Relaxed structures: Si2GeSn

In Si2GeSn, every Si atom was replaced by V, Nb or Pb. Each began in the structure of Si2GeSn, and the atoms and the lattice relaxed within its symmetry.

Si2GeSn (Pmm2), relaxed in rev-vdW-DF2 (VASP):
{"group": "Pmm2", "cell": {"a": 4.068, "b": 4.113, "c": 11.726}, "sites": [["Ge", "1a", 0, 0, 0.2543], ["Ge", "1b", 0, 0.5, 0.5966], ["Si", "1b", 0, 0.5, 0.1384], ["Si", "1c", 0.5, 0, 0.3717], ["Si", "1d", 0.5, 0.5, 0.0286], ["Si", "1d", 0.5, 0.5, 0.4801], ["Sn", "1a", 0, 0, 0.7351], ["Sn", "1c", 0.5, 0, 0.8951]]}

Si2GeSn (Pmm2), relaxed in SOGGA11 (VASP):
{"group": "Pmm2", "cell": {"a": 3.981, "b": 4.106, "c": 11.654}, "sites": [["Ge", "1a", 0, 0, 0.2545], ["Ge", "1b", 0, 0.5, 0.5924], ["Si", "1b", 0, 0.5, 0.1424], ["Si", "1c", 0.5, 0, 0.3719], ["Si", "1d", 0.5, 0.5, 0.0323], ["Si", "1d", 0.5, 0.5, 0.4763], ["Sn", "1a", 0, 0, 0.7304], ["Sn", "1c", 0.5, 0, 0.8999]]}

Si2GeSn (Pmm2), relaxed in HISS (our DFT code):
{"group": "Pmm2", "cell": {"a": 4.036, "b": 4.053, "c": 11.564}, "sites": [["Ge", "1a", 0, 0, 0.2543], ["Ge", "1b", 0, 0.5, 0.5984], ["Si", "1b", 0, 0.5, 0.1376], ["Si", "1c", 0.5, 0, 0.3713], ["Si", "1d", 0.5, 0.5, 0.0263], ["Si", "1d", 0.5, 0.5, 0.4828], ["Sn", "1a", 0, 0, 0.736], ["Sn", "1c", 0.5, 0, 0.8932]]}

V2GeSn (Pmm2), unstable to distortion according to a learned potential, relaxed in PBEsol (our DFT code):
{"group": "Pmm2", "cell": {"a": 2.952, "b": 4.2, "c": 12.24}, "sites": [["Ge", "1a", 0, 0, 0.8597], ["Ge", "1c", 0.5, 0, 0.4577], ["Sn", "1a", 0, 0, 0.2498], ["Sn", "1b", 0, 0.5, 0.0789], ["V", "1b", 0, 0.5, 0.7209], ["V", "1c", 0.5, 0, 0.6843], ["V", "1d", 0.5, 0.5, 0.5637], ["V", "1d", 0.5, 0.5, 0.8851]]}

V2GeSn (Pmm2), unstable to distortion according to a learned potential, relaxed in rev-vdW-DF2 (VASP):
{"group": "Pmm2", "cell": {"a": 2.976, "b": 4.217, "c": 12.508}, "sites": [["Ge", "1a", 0, 0, 0.8596], ["Ge", "1c", 0.5, 0, 0.46], ["Sn", "1a", 0, 0, 0.2474], ["Sn", "1b", 0, 0.5, 0.0758], ["V", "1b", 0, 0.5, 0.7216], ["V", "1c", 0.5, 0, 0.6856], ["V", "1d", 0.5, 0.5, 0.5663], ["V", "1d", 0.5, 0.5, 0.8837]]}

V2GeSn (Pmm2), unstable to distortion according to a learned potential, relaxed in SOGGA11 (VASP):
{"group": "Pmm2", "cell": {"a": 3.062, "b": 4.346, "c": 12.121}, "sites": [["Ge", "1a", 0, 0, 0.8611], ["Ge", "1c", 0.5, 0, 0.452], ["Sn", "1a", 0, 0, 0.254], ["Sn", "1b", 0, 0.5, 0.0875], ["V", "1b", 0, 0.5, 0.7185], ["V", "1c", 0.5, 0, 0.6813], ["V", "1d", 0.5, 0.5, 0.5546], ["V", "1d", 0.5, 0.5, 0.891]]}

V2GeSn (Pmm2), unstable to distortion according to a learned potential, relaxed in HSE06 (our DFT code):
{"group": "Pmm2", "cell": {"a": 2.939, "b": 4.199, "c": 12.535}, "sites": [["Ge", "1a", 0, 0, 0.8581], ["Ge", "1c", 0.5, 0, 0.4629], ["Sn", "1a", 0, 0, 0.2431], ["Sn", "1b", 0, 0.5, 0.0745], ["V", "1b", 0, 0.5, 0.7249], ["V", "1c", 0.5, 0, 0.6865], ["V", "1d", 0.5, 0.5, 0.5666], ["V", "1d", 0.5, 0.5, 0.8834]]}

V2GeSn (Pmm2), unstable to distortion according to a learned potential, relaxed in HISS (our DFT code):
{"group": "Pmm2", "cell": {"a": 3.046, "b": 4.274, "c": 11.528}, "sites": [["Ge", "1a", 0, 0, 0.8622], ["Ge", "1c", 0.5, 0, 0.4502], ["Sn", "1a", 0, 0, 0.2568], ["Sn", "1b", 0, 0.5, 0.0891], ["V", "1b", 0, 0.5, 0.7231], ["V", "1c", 0.5, 0, 0.6791], ["V", "1d", 0.5, 0.5, 0.5512], ["V", "1d", 0.5, 0.5, 0.8884]]}

Pb2GeSn (Pmm2), relaxed in r2SCAN (our DFT code):
{"group": "Pmm2", "cell": {"a": 4.579, "b": 4.608, "c": 13.367}, "sites": [["Ge", "1a", 0, 0, 0.746], ["Ge", "1c", 0.5, 0, 0.3716], ["Pb", "1b", 0, 0.5, 0.6302], ["Pb", "1c", 0.5, 0, 0.8633], ["Pb", "1d", 0.5, 0.5, 0.0043], ["Pb", "1d", 0.5, 0.5, 0.4874], ["Sn", "1a", 0, 0, 0.2612], ["Sn", "1b", 0, 0.5, 0.136]]}

Pb2GeSn (Pmm2), relaxed in rev-vdW-DF2 (VASP):
{"group": "Pmm2", "cell": {"a": 4.618, "b": 4.641, "c": 13.477}, "sites": [["Ge", "1a", 0, 0, 0.7462], ["Ge", "1c", 0.5, 0, 0.3714], ["Pb", "1b", 0, 0.5, 0.6295], ["Pb", "1c", 0.5, 0, 0.864], ["Pb", "1d", 0.5, 0.5, 0.0044], ["Pb", "1d", 0.5, 0.5, 0.4879], ["Sn", "1a", 0, 0, 0.2609], ["Sn", "1b", 0, 0.5, 0.1358]]}

Pb2GeSn (Pmm2), relaxed in SOGGA11 (VASP):
{"group": "Pmm2", "cell": {"a": 4.479, "b": 4.491, "c": 13.924}, "sites": [["Ge", "1a", 0, 0, 0.7456], ["Ge", "1c", 0.5, 0, 0.3699], ["Pb", "1b", 0, 0.5, 0.6311], ["Pb", "1c", 0.5, 0, 0.861], ["Pb", "1d", 0.5, 0.5, 0.0072], ["Pb", "1d", 0.5, 0.5, 0.4843], ["Sn", "1a", 0, 0, 0.2626], ["Sn", "1b", 0, 0.5, 0.1382]]}

Pb2GeSn (Pmm2), relaxed in HSE06 (our DFT code):
{"group": "Pmm2", "cell": {"a": 4.562, "b": 4.604, "c": 13.397}, "sites": [["Ge", "1a", 0, 0, 0.7463], ["Ge", "1c", 0.5, 0, 0.3715], ["Pb", "1b", 0, 0.5, 0.6309], ["Pb", "1c", 0.5, 0, 0.8639], ["Pb", "1d", 0.5, 0.5, 0.0044], ["Pb", "1d", 0.5, 0.5, 0.4868], ["Sn", "1a", 0, 0, 0.2605], ["Sn", "1b", 0, 0.5, 0.1357]]}

Pb2GeSn (Pmm2), relaxed in HISS (our DFT code):
{"group": "Pmm2", "cell": {"a": 4.528, "b": 4.599, "c": 13.139}, "sites": [["Ge", "1a", 0, 0, 0.7459], ["Ge", "1c", 0.5, 0, 0.3724], ["Pb", "1b", 0, 0.5, 0.6309], ["Pb", "1c", 0.5, 0, 0.8648], ["Pb", "1d", 0.5, 0.5, 0.0027], ["Pb", "1d", 0.5, 0.5, 0.4877], ["Sn", "1a", 0, 0, 0.26], ["Sn", "1b", 0, 0.5, 0.1355]]}

Pb2GeSn (Pmm2), relaxed in LDA (CP2K):
{"group": "Pmm2", "cell": {"a": 4.475, "b": 4.486, "c": 12.816}, "sites": [["Ge", "1a", 0, 0, 0.7463], ["Ge", "1c", 0.5, 0, 0.3739], ["Pb", "1b", 0, 0.5, 0.6292], ["Pb", "1c", 0.5, 0, 0.864], ["Pb", "1d", 0.5, 0.5, 0.0017], ["Pb", "1d", 0.5, 0.5, 0.491], ["Sn", "1a", 0, 0, 0.2606], ["Sn", "1b", 0, 0.5, 0.1333]]}
